Relaxed structures: Ti4NiGaN2

Films of Ti4NiGaN2 with (11-20) faces were cut to different thicknesses. Each has the bulk's composition, and bare surfaces. The in-plane lattice was held at the bulk's, and all atoms relaxed.

The (11-20) surface of Ti4NiGaN2 (P-6m2), 4.4 Å film, relaxed in r2SCAN:
24
Lattice="12.9493 0 0 0 5.1388 0 0 0 15.9484" pbc="T T F"
N 3.08 4.261 6.535
N 9.869 4.261 6.535
Ti 1.967 0.708 6.57
Ti 10.982 0.708 6.57
Ga 6.475 1.078 6.587
Ti 4.235 2.698 6.61
Ti 8.714 2.698 6.61
Ni 0 2.277 6.78
Ti 4.25 0.03 7.974
Ti 8.699 0.03 7.974
Ni 0 0.07 7.974
N 3.069 1.715 7.974
N 9.88 1.715 7.974
Ti 1.895 3.409 7.974
Ti 11.054 3.409 7.974
Ga 6.475 3.631 7.974
Ni 0 2.277 9.169
Ti 4.235 2.698 9.338
Ti 8.714 2.698 9.338
Ti 1.967 0.708 9.378
Ti 10.982 0.708 9.378
Ga 6.475 1.078 9.361
N 3.08 4.261 9.414
N 9.869 4.261 9.414

The (11-20) surface of Ti4NiGaN2 (P-6m2), 4.4 Å film, relaxed in PBEsol:
24
Lattice="12.8671 0 0 0 5.1072 0 0 0 15.9484" pbc="T T F"
N 3.069 4.236 6.535
N 9.798 4.236 6.535
Ti 1.971 0.715 6.581
Ti 10.896 0.715 6.581
Ga 6.434 1.051 6.591
Ti 4.205 2.672 6.61
Ti 8.663 2.672 6.61
Ni 0 2.292 6.78
Ti 4.228 0.023 7.974
Ti 8.639 0.023 7.974
Ni 0 0.088 7.974
N 3.065 1.702 7.974
N 9.802 1.702 7.974
Ti 1.896 3.388 7.974
Ti 10.971 3.388 7.974
Ga 6.434 3.579 7.974
Ni 0 2.292 9.168
Ti 4.205 2.672 9.339
Ti 8.663 2.672 9.339
Ti 1.971 0.715 9.367
Ti 10.896 0.715 9.367
Ga 6.434 1.051 9.357
N 3.069 4.236 9.414
N 9.798 4.236 9.414

The (11-20) surface of Ti4NiGaN2 (P-6m2), 5.9 Å film, relaxed in r2SCAN:
32
Lattice="12.9493 0 0 0 5.1388 0 0 0 17.4226" pbc="T T F"
Ti 1.974 0.722 6.508
Ti 10.975 0.722 6.508
Ti 4.228 2.719 6.539
Ti 8.722 2.719 6.539
N 3.124 4.3 6.532
N 9.825 4.3 6.532
Ga 6.475 1.122 6.765
Ni 0 2.121 7.461
Ni 0 4.896 7.584
Ga 6.475 3.59 7.822
N 3.125 1.737 7.881
N 9.824 1.737 7.881
Ti 4.263 0.039 7.971
Ti 8.686 0.039 7.971
Ti 1.957 3.461 8.019
Ti 10.993 3.461 8.019
Ti 1.957 0.892 9.403
Ti 10.993 0.892 9.403
Ti 4.263 2.608 9.452
Ti 8.686 2.608 9.452
N 3.125 4.307 9.542
N 9.824 4.307 9.542
Ga 6.475 1.02 9.601
Ni 0 2.326 9.839
Ni 0 4.69 9.962
Ga 6.475 3.691 10.658
Ti 4.228 0.15 10.884
Ti 8.722 0.15 10.884
N 3.124 1.731 10.89
N 9.825 1.731 10.89
Ti 1.974 3.291 10.914
Ti 10.975 3.291 10.914

The (11-20) surface of Ti4NiGaN2 (P-6m2), 5.9 Å film, relaxed in PBEsol:
32
Lattice="12.8671 0 0 0 5.1072 0 0 0 17.4226" pbc="T T F"
Ti 1.968 0.727 6.525
Ti 10.899 0.727 6.525
N 3.108 4.276 6.537
N 9.759 4.276 6.537
Ti 4.203 2.698 6.552
Ti 8.664 2.698 6.552
Ga 6.434 1.097 6.771
Ni 0 2.114 7.467
Ni 0 4.861 7.586
Ga 6.434 3.563 7.827
N 3.107 1.726 7.892
N 9.76 1.726 7.892
Ti 4.234 0.041 7.982
Ti 8.633 0.041 7.982
Ti 1.957 3.44 8.022
Ti 10.91 3.44 8.022
Ti 1.957 0.887 9.4
Ti 10.91 0.887 9.4
Ti 4.234 2.595 9.441
Ti 8.633 2.595 9.441
N 3.107 4.28 9.531
N 9.76 4.28 9.531
Ga 6.434 1.009 9.595
Ni 0 2.308 9.837
Ni 0 4.668 9.955
Ga 6.434 3.651 10.652
Ti 4.203 0.145 10.871
Ti 8.664 0.145 10.871
N 3.108 1.723 10.886
N 9.759 1.723 10.886
Ti 1.968 3.28 10.898
Ti 10.899 3.28 10.898

The (11-20) surface of Ti4NiGaN2 (P-6m2), 7.4 Å film, relaxed in r2SCAN:
40
Lattice="12.9493 0 0 0 5.1388 0 0 0 18.8968" pbc="T T F"
Ti 2.004 0.744 6.523
Ti 10.946 0.744 6.523
Ti 4.253 2.703 6.504
Ti 8.697 2.703 6.504
N 3.136 4.289 6.498
N 9.813 4.289 6.498
Ga 6.475 1.06 6.674
Ni 0 2.004 7.474
Ni 0 4.859 7.693
Ga 6.475 3.567 7.812
Ti 4.272 0.036 7.931
Ti 8.677 0.036 7.931
N 3.137 1.726 7.912
N 9.812 1.726 7.912
Ti 2.008 3.434 7.946
Ti 10.941 3.434 7.946
Ga 6.475 0.769 9.448
Ti 1.849 0.888 9.448
Ti 11.1 0.888 9.448
Ti 4.288 2.574 9.448
Ti 8.662 2.574 9.448
Ni 0 3.193 9.448
N 3.152 4.309 9.448
N 9.797 4.309 9.448
Ti 4.272 0.036 10.966
Ti 8.677 0.036 10.966
N 3.137 1.726 10.985
N 9.812 1.726 10.985
Ti 2.008 3.434 10.951
Ti 10.941 3.434 10.951
Ga 6.475 3.567 11.085
Ni 0 4.859 11.204
Ni 0 2.004 11.423
Ga 6.475 1.06 12.222
Ti 2.004 0.744 12.373
Ti 10.946 0.744 12.373
Ti 4.253 2.703 12.392
Ti 8.697 2.703 12.392
N 3.136 4.289 12.399
N 9.813 4.289 12.399

The (11-20) surface of Ti4NiGaN2 (P-6m2), 7.4 Å film, relaxed in PBEsol:
40
Lattice="12.8671 0 0 0 5.1072 0 0 0 18.8968" pbc="T T F"
Ti 1.994 0.739 6.541
Ti 10.874 0.739 6.541
Ti 4.235 2.678 6.535
Ti 8.632 2.678 6.535
N 3.124 4.263 6.499
N 9.743 4.263 6.499
Ga 6.434 1.017 6.666
Ni 0 2.018 7.481
Ni 0 4.845 7.689
Ti 4.243 0.034 7.945
Ti 8.625 0.034 7.945
N 3.112 1.71 7.924
N 9.756 1.71 7.924
Ti 2.005 3.415 7.945
Ti 10.863 3.415 7.945
Ga 6.434 3.524 7.864
Ga 6.434 0.812 9.448
Ti 1.849 0.875 9.448
Ti 11.018 0.875 9.448
Ti 4.243 2.557 9.448
Ti 8.624 2.557 9.448
Ni 0 3.222 9.448
N 3.126 4.283 9.448
N 9.741 4.283 9.448
Ti 4.243 0.034 10.952
Ti 8.625 0.034 10.952
N 3.112 1.71 10.973
N 9.756 1.71 10.973
Ti 2.005 3.415 10.952
Ti 10.863 3.415 10.952
Ga 6.434 3.524 11.033
Ni 0 4.845 11.208
Ni 0 2.018 11.416
Ga 6.434 1.017 12.231
Ti 1.994 0.739 12.356
Ti 10.874 0.739 12.356
Ti 4.235 2.678 12.362
Ti 8.632 2.678 12.362
N 3.124 4.263 12.398
N 9.743 4.263 12.398
